Relaxed structures: Sc4ZrRu5

Films of Sc4ZrRu5 with (110) faces were cut to different thicknesses. Each has the bulk's composition, and bare surfaces. The in-plane lattice was held at the bulk's, and all atoms relaxed.

The (110) surface of Sc4ZrRu5 (P4/mmm), 4.5 Å film, relaxed in r2SCAN:
20
Lattice="16.0029 0 0 0 4.5413 0 0 0 15.2513" pbc="T T F"
Sc 6.154 2.271 6.343
Sc 9.849 2.271 6.343
Zr 0 2.271 6.453
Sc 3.13 2.271 6.479
Sc 12.873 2.271 6.479
Ru 1.531 0 6.644
Ru 14.472 0 6.644
Ru 4.726 0 6.673
Ru 11.277 0 6.673
Ru 8.001 0 7.177
Ru 8.001 2.271 8.075
Ru 1.531 2.271 8.607
Ru 4.726 2.271 8.578
Ru 11.277 2.271 8.578
Ru 14.472 2.271 8.607
Zr 0 0 8.798
Sc 3.13 0 8.772
Sc 12.873 0 8.772
Sc 6.154 0 8.909
Sc 9.849 0 8.909

The (110) surface of Sc4ZrRu5 (P4/mmm), 4.5 Å film, relaxed in PBEsol:
20
Lattice="15.8718 0 0 0 4.5027 0 0 0 15.2513" pbc="T T F"
Sc 6.123 2.251 6.325
Sc 9.748 2.251 6.325
Zr 0 2.251 6.459
Sc 3.117 2.251 6.478
Sc 12.755 2.251 6.478
Ru 1.527 0 6.66
Ru 4.713 0 6.703
Ru 11.159 0 6.703
Ru 14.345 0 6.66
Ru 7.936 0 7.164
Ru 7.936 2.251 8.087
Ru 4.713 2.251 8.549
Ru 11.159 2.251 8.549
Ru 1.527 2.251 8.592
Ru 14.345 2.251 8.592
Zr 0 0 8.792
Sc 3.117 0 8.773
Sc 12.755 0 8.773
Sc 6.123 0 8.926
Sc 9.748 0 8.926

The (110) surface of Sc4ZrRu5 (P4/mmm), 6.8 Å film, relaxed in r2SCAN:
30
Lattice="16.0029 0 0 0 4.5413 0 0 0 17.5027" pbc="T T F"
Zr 0 2.271 6.48
Sc 3.238 2.271 6.492
Sc 6.409 2.271 6.535
Sc 9.594 2.271 6.535
Sc 12.765 2.271 6.492
Ru 1.581 0 6.571
Ru 4.812 0 6.569
Ru 8.001 0 6.571
Ru 11.191 0 6.569
Ru 14.422 0 6.571
Zr 0 0 8.751
Sc 3.234 0 8.751
Sc 6.405 0 8.751
Sc 9.598 0 8.751
Sc 12.769 0 8.751
Ru 1.58 2.271 8.751
Ru 4.793 2.271 8.751
Ru 8.001 2.271 8.751
Ru 11.21 2.271 8.751
Ru 14.422 2.271 8.751
Ru 1.581 0 10.932
Ru 4.812 0 10.934
Ru 8.001 0 10.931
Ru 11.191 0 10.934
Ru 14.422 0 10.932
Zr 0 2.271 11.023
Sc 3.238 2.271 11.011
Sc 6.409 2.271 10.968
Sc 9.594 2.271 10.968
Sc 12.765 2.271 11.011

The (110) surface of Sc4ZrRu5 (P4/mmm), 6.8 Å film, relaxed in PBEsol:
30
Lattice="15.8718 0 0 0 4.5027 0 0 0 17.5027" pbc="T T F"
Zr 0 2.251 6.493
Sc 3.216 2.251 6.494
Sc 6.359 2.251 6.534
Sc 9.513 2.251 6.534
Sc 12.655 2.251 6.494
Ru 1.572 0 6.595
Ru 4.776 0 6.605
Ru 7.936 0 6.61
Ru 11.096 0 6.605
Ru 14.3 0 6.595
Zr 0 0 8.751
Sc 3.203 0 8.751
Sc 6.351 0 8.751
Sc 9.521 0 8.751
Sc 12.668 0 8.751
Ru 1.571 2.251 8.751
Ru 4.753 2.251 8.751
Ru 7.936 2.251 8.751
Ru 11.119 2.251 8.751
Ru 14.301 2.251 8.751
Ru 1.572 0 10.908
Ru 4.776 0 10.898
Ru 7.936 0 10.892
Ru 11.096 0 10.898
Ru 14.3 0 10.908
Zr 0 2.251 11.01
Sc 3.216 2.251 11.008
Sc 6.359 2.251 10.968
Sc 9.513 2.251 10.968
Sc 12.655 2.251 11.008
